Relaxed structures: Bi2Se3

Films of Bi2Se3 with (0001) faces were cut to different thicknesses. Each has the bulk's composition, and bare surfaces. The in-plane lattice was held at the bulk's, and all atoms relaxed.

Bi2Se3 (R-3c), relaxed in HSE06:
{"group": "R-3c", "cell": {"a": 7.472, "c": 19.534}, "sites": [["Bi", "12c", 0, 0, 0.1536], ["Se", "18e", 0, 0.2922, 0.75]]}

The (0001) surface of Bi2Se3 (R-3c), 6.5 Å film, relaxed in HSE06:
10
Lattice="7.4752 0 0 -3.7376 6.4737 0 0 0 18.8725" pbc="T T F"
Bi 3.738 2.158 6.974
Se 1.16 2.158 7.768
Se -2.449 4.39 7.768
Se 1.289 6.399 7.768
Bi 0 0 9.436
Bi 0 4.316 9.436
Se -1.16 2.158 11.104
Se 2.449 4.39 11.104
Se -1.289 6.399 11.104
Bi 3.738 2.158 11.899

The (0001) surface of Bi2Se3 (R-3c), 6.5 Å film, relaxed in PBEsol:
10
Lattice="7.3982 0 0 -3.6991 6.407 0 0 0 18.8725" pbc="T T F"
Bi 3.699 2.136 6.986
Se 1.106 2.136 7.738
Se -2.402 4.381 7.738
Se 1.296 6.297 7.738
Bi 0 0 9.436
Bi 0 4.271 9.436
Se -1.106 2.135 11.135
Se 2.403 4.382 11.135
Se -1.297 6.297 11.135
Bi 3.699 2.136 11.887

The (0001) surface of Bi2Se3 (R-3c), 6.5 Å film, relaxed in r2SCAN:
10
Lattice="7.4398 0 0 -3.7199 6.4431 0 0 0 18.8725" pbc="T T F"
Bi 3.72 2.148 6.938
Se 1.135 2.148 7.735
Se -2.428 4.386 7.735
Se 1.292 6.353 7.735
Bi 0 0 9.436
Bi 0 4.295 9.436
Se -1.135 2.148 11.137
Se 2.428 4.386 11.137
Se -1.292 6.353 11.137
Bi 3.72 2.148 11.934

The (0001) surface of Bi2Se3 (R-3c), 9.7 Å film, relaxed in HSE06:
15
Lattice="7.4752 0 0 -3.7376 6.4737 0 0 0 22.1179" pbc="T T F"
Bi 3.738 2.158 6.995
Se 5.207 0.053 7.789
Se 1.18 1.938 7.789
Se 4.826 4.482 7.789
Bi 0 4.316 9.208
Bi 0 0 9.609
Se -1.111 2.392 11.059
Se 2.222 4.316 11.059
Se -1.111 6.24 11.059
Bi 3.738 2.158 12.509
Bi 0 4.316 12.91
Se 4.918 0.22 14.329
Se 1.469 2.105 14.329
Se 4.826 4.149 14.329
Bi 0 0 15.123

The (0001) surface of Bi2Se3 (R-3c), 9.7 Å film, relaxed in PBEsol:
15
Lattice="7.3982 0 0 -3.6991 6.407 0 0 0 22.1179" pbc="T T F"
Bi 3.699 2.136 7.014
Se 5.183 0.016 7.768
Se 1.121 1.911 7.768
Se 4.793 4.481 7.768
Bi 0 4.271 9.162
Bi 0 0 9.68
Se -1.108 2.353 11.059
Se 2.215 4.271 11.059
Se -1.108 6.19 11.059
Bi 3.699 2.136 12.438
Bi 0 4.271 12.956
Se 4.82 0.225 14.35
Se 1.484 2.12 14.35
Se 4.793 4.062 14.35
Bi 0 0 15.104

The (0001) surface of Bi2Se3 (R-3c), 9.7 Å film, relaxed in r2SCAN:
15
Lattice="7.4398 0 0 -3.7199 6.4431 0 0 0 22.1179" pbc="T T F"
Bi 3.72 2.148 6.939
Se 5.171 0.017 7.735
Se 1.149 1.956 7.735
Se 4.84 4.47 7.735
Bi 0 4.295 9.173
Bi 0 0 9.62
Se -1.126 2.346 11.059
Se 2.251 4.295 11.059
Se -1.126 6.245 11.059
Bi 3.72 2.148 12.498
Bi 0 4.295 12.945
Se 4.869 0.191 14.383
Se 1.451 2.131 14.383
Se 4.84 4.121 14.383
Bi 0 0 15.179

The (0001) surface of Bi2Se3 (R-3c), 13.0 Å film, relaxed in HSE06:
20
Lattice="7.4752 0 0 -3.7376 6.4737 0 0 0 25.3634" pbc="T T F"
Bi 3.738 2.158 6.978
Se 5.181 0.06 7.814
Se 1.199 1.957 7.814
Se 4.833 4.457 7.814
Bi 0 4.316 9.275
Bi 0 0 9.58
Se -0.99 2.364 11.136
Se 2.185 4.435 11.136
Se -1.195 6.149 11.136
Bi 3.738 2.158 12.342
Bi 0 4.316 13.022
Se 4.933 0.325 14.227
Se 1.552 2.039 14.227
Se 4.728 4.11 14.227
Bi 0 0 15.783
Bi 3.738 2.158 16.088
Se -1.095 2.017 17.549
Se 2.539 4.517 17.549
Se -1.443 6.414 17.549
Bi 0 4.316 18.385

The (0001) surface of Bi2Se3 (R-3c), 13.0 Å film, relaxed in PBEsol:
20
Lattice="7.3982 0 0 -3.6991 6.407 0 0 0 25.3634" pbc="T T F"
Bi 3.699 2.136 7.006
Se 5.159 0.019 7.791
Se 1.136 1.93 7.791
Se 4.802 4.459 7.791
Bi 0 4.271 9.227
Bi 0 0 9.654
Se -1.002 2.329 11.137
Se 2.183 4.375 11.137
Se -1.181 6.11 11.137
Bi 3.699 2.136 12.292
Bi 0 4.271 13.071
Se 4.881 0.297 14.227
Se 1.516 2.032 14.227
Se 4.701 4.078 14.227
Bi 0 0 15.71
Bi 3.699 2.136 16.136
Se -1.103 1.948 17.572
Se 2.564 4.477 17.572
Se -1.46 6.388 17.572
Bi 0 4.271 18.357

The (0001) surface of Bi2Se3 (R-3c), 13.0 Å film, relaxed in r2SCAN:
20
Lattice="7.4398 0 0 -3.7199 6.4431 0 0 0 25.3634" pbc="T T F"
Bi 3.72 2.148 6.908
Se 5.155 0.027 7.738
Se 1.166 1.965 7.738
Se 4.839 4.451 7.738
Bi 0 4.295 9.211
Bi 0 0 9.573
Se -1.021 2.331 11.104
Se 2.212 4.393 11.104
Se -1.19 6.162 11.104
Bi 3.72 2.148 12.324
Bi 0 4.295 13.039
Se 4.91 0.281 14.259
Se 1.508 2.05 14.259
Se 4.741 4.112 14.259
Bi 0 0 15.79
Bi 3.72 2.148 16.153
Se -1.119 1.992 17.625
Se 2.554 4.478 17.625
Se -1.435 6.416 17.625
Bi 0 4.295 18.455
